Relaxed structures: HfO2

Films of HfO2 with (001) faces were cut to different thicknesses. Each has the bulk's composition, and bare surfaces. The in-plane lattice was held at the bulk's, and all atoms relaxed.

The (001) surface of HfO2 (Pbca), 5.0 Å film, relaxed in PBEsol (Quantum ESPRESSO):
12
Lattice="5.1334 0 0 0 5.2489 0 0 0 17.367" pbc="T T F"
O 1.01 1.864 6.591
O 1.556 4.488 6.591
Hf 2.177 0.739 7.646
Hf 0.39 3.363 7.646
O 3.784 2.123 8.226
O 3.916 4.747 8.226
O 1.218 2.123 9.141
O 1.349 4.747 9.141
Hf 4.743 0.739 9.721
Hf 2.957 3.363 9.721
O 3.577 1.864 10.776
O 4.123 4.488 10.776

The (001) surface of HfO2 (Pbca), 10.1 Å film, relaxed in PBEsol (Quantum ESPRESSO):
24
Lattice="5.1334 0 0 0 5.2489 0 0 0 22.4006" pbc="T T F"
O 1.028 1.942 6.567
O 1.539 4.566 6.567
Hf 2.202 0.805 7.626
Hf 0.364 3.429 7.626
O 3.807 2.176 8.348
O 3.893 4.8 8.348
O 1.233 2.172 9.067
O 1.334 4.796 9.067
Hf 4.864 0.827 9.804
Hf 2.836 3.452 9.804
O 3.395 1.728 10.84
O 4.305 4.353 10.84
O 0.829 0.896 11.561
O 1.738 3.521 11.561
Hf 2.298 1.797 12.596
Hf 0.269 4.422 12.596
O 3.8 0.453 13.333
O 3.9 3.077 13.333
O 1.24 0.449 14.053
O 1.327 3.073 14.053
Hf 4.769 1.82 14.775
Hf 2.931 4.444 14.775
O 3.595 0.683 15.833
O 4.106 3.307 15.833

The (001) surface of HfO2 (Pbca), 15.1 Å film, relaxed in PBEsol (Quantum ESPRESSO):
36
Lattice="5.1334 0 0 0 5.2489 0 0 0 27.4342" pbc="T T F"
O 1.026 1.913 6.566
O 1.54 4.538 6.566
Hf 2.205 0.778 7.623
Hf 0.362 3.402 7.623
O 3.809 2.147 8.355
O 3.891 4.771 8.355
O 1.239 2.146 9.062
O 1.328 4.771 9.062
Hf 4.875 0.806 9.808
Hf 2.825 3.43 9.808
O 3.422 1.723 10.858
O 4.278 4.347 10.858
O 0.843 0.867 11.55
O 1.724 3.492 11.55
Hf 2.335 1.779 12.597
Hf 0.232 4.403 12.597
O 3.83 0.44 13.443
O 3.87 3.065 13.443
O 1.263 0.44 13.991
O 1.304 3.065 13.991
Hf 4.902 1.779 14.837
Hf 2.798 4.403 14.837
O 3.409 0.867 15.884
O 4.291 3.492 15.884
O 0.855 1.723 16.577
O 1.711 4.347 16.577
Hf 2.308 0.806 17.626
Hf 0.258 3.43 17.626
O 3.806 2.146 18.372
O 3.894 4.771 18.372
O 1.242 2.147 19.079
O 1.325 4.771 19.079
Hf 4.771 0.778 19.811
Hf 2.929 3.402 19.811
O 3.593 1.913 20.869
O 4.107 4.538 20.869
